Computed properties of ZrPt2Si2 (I4/mmm)

This crystal was modelled from ZrNi2Si2 (I4/mmm) by replacing Ni by Pt.

Method
VASP relaxed the cell in PBEsol, with PBE PAW potentials (Si, Zr_sv, Pt), a 450 eV cutoff, Gaussian smearing of 0.1 eV. A copy was also relaxed with the machine-learned potential PET-OMAD-S.

Computing times, on virtual CPUs of a shared Intel Xeon server
Method | k-points | One run
PBEsol (VASP) | 11×11×11 | 64 s on 1 CPU
r2SCAN (VASP) | 11×11×11 | 3.3 min on 2 CPUs
PET-OMAD-S | n/a | under 1 s on 1 CPU
One run is the wall time to compute the 5-atom cell from scratch, at fixed geometry with those k-points, plus any analysis of its bands, orbitals and charges, which differs between methods.

The density of states is a broadened average over interpolated bands, and can be 20% or more from the value at the Fermi level itself.

Properties
Property | Method and value
Formation energy (eV/atom) | PBEsol gives −0.892
Volume per atom (Å³) | PBEsol gives 15.79, PET-OMAD-S gives 15.71
Bulk modulus (GPa) | PET-OMAD-S gives 187
Density of states at E_F (states/eV per atom) | PBEsol gives 0.67
Highest phonon at Γ (cm⁻¹) | PBEsol gives 548, PET-OMAD-S gives 566

It has no band gap in PBEsol, and the states at the Fermi level are mainly Pt d and Zr d.

Stability
At 0 K, PBEsol finds it unstable, with imaginary vibration at the zone centre (down to 58i cm⁻¹).

Structure
The crystal is tetragonal (I4/mmm). Its primitive cell in POSCAR format:
ZrPt2Si2
1.0
0 -3.9372 0
-3.9372 0 0
1.9686 -1.9686 -5.0945
Si Pt Zr
2 2 1
Direct
0.6105 0.3895 0.779
0.3895 0.6105 0.221
0.75 0.75 0.5
0.25 0.25 0.5
0 0 0